Computed properties of Ta2Ti2CN (P-3m1)

Ta2Ti2CN was modelled from Ta2Mo2CN (P-3m1; itself made from Ta2N by substitution) by replacing Mo by Ti.

The DFT code relaxed the cell in r2SCAN, with the DFT code's soft PAW datasets, plane waves to 500 eV, Gaussian smearing of 0.1 eV. A copy was also relaxed with the hybrid HSE06.

Computing times, on virtual CPUs of a shared AMD EPYC server
Method | k-points | One run
r2SCAN | 13×13×4 | 38 s on 1 CPU
r2SCAN+SOC | 13×13×4 | 93 s on 1 CPU
HSE06 | 11×11×3 | 60 s on 2 CPUs
PBEsol+DMFT (w2dynamics) | 18×18×6 | not given
One run is the wall time to compute the 6-atom cell from scratch, at fixed geometry with those k-points, plus any analysis of its bands, orbitals and charges, which differs between methods. DMFT's k-points and times are for primitive cells, which can have fewer atoms, and one run covers its bands and all the iterations of its loop.

The formation energy's elemental references include diamond-cubic C. The plasma energy is the unscreened one, from the bands' slopes on the Fermi surface, which was sampled on a fine grid of its own, and not on the k-mesh. It is not the plasmon's energy, which is shifted by transitions between bands. Among metals that have been measured, Drude fits to optical data mostly come within 10% of such values for simple and noble metals. They are up to about 40% lower for transition metals and their compounds, and lower still for strongly correlated ones. The mean over directions is a root mean square. Spin-orbit coupling can matter with Ta: in tests on metals with 5d elements, it lowered the plasma energy by 5% typically and 17% at most. The product ρλ of resistivity and mean free path follows from the Fermi surface alone, which was sampled on a fine grid of its own, and not on the k-mesh. It assumes one mean free path λ for all electrons, and gives neither ρ nor λ by itself. The smaller it is, the less resistivity a thin film's or wire's surfaces add. As a guide to real films it is rough: among metals that have been measured, fits to resistivity against thickness match it for some, and are larger for most, at times tenfold. The mean over directions is a harmonic one. Spin-orbit coupling can matter with Ta: in tests on W and Pt, it raised ρλ by 10 to 25%. HSE06 tends to make a metal's bands too wide and its moments too large, so a GGA is often nearer to measurement.

The crystal is trigonal (P-3m1). Its primitive cell in POSCAR format:
Ta2Ti2CN
1.0
3.0559 0 0
-1.5279 2.6465 0
0 0 9.7216
C N Ti Ta
1 1 2 2
Direct
0 0 0.5
0 0 0
0.3333 0.6667 0.1198
0.6667 0.3333 0.8802
0.6667 0.3333 0.369
0.3333 0.6667 0.631

Property | r2SCAN | HSE06
Formation energy (eV/atom) | −1.068 | −1.080
Volume per atom (Å³) | 13.10 | 12.98
Drude plasma energy (mean over directions), in eV | 3.51 | n/a
Resistivity times mean free path, ρλ (mean over directions), in 10⁻¹⁶ Ω m² | 14.8 | n/a

It has no band gap in r2SCAN, and the states at the Fermi level are mainly Ti d and Ta d. It has none in HSE06 either. Dynamical mean-field theory (PBEsol+DMFT in w2dynamics; U = 4.6 eV and J = 0.57 eV on Ti d; a static U of 6 eV on N p) describes the paramagnet at 600 K. Such results depend on U and J, and some true Mott insulators stay metals. The paramagnet is a Fermi liquid. It has a mass enhancement of 1.1 and no large unscreened d moment.

At 0 K, HSE06 finds no imaginary vibration at the zone centre.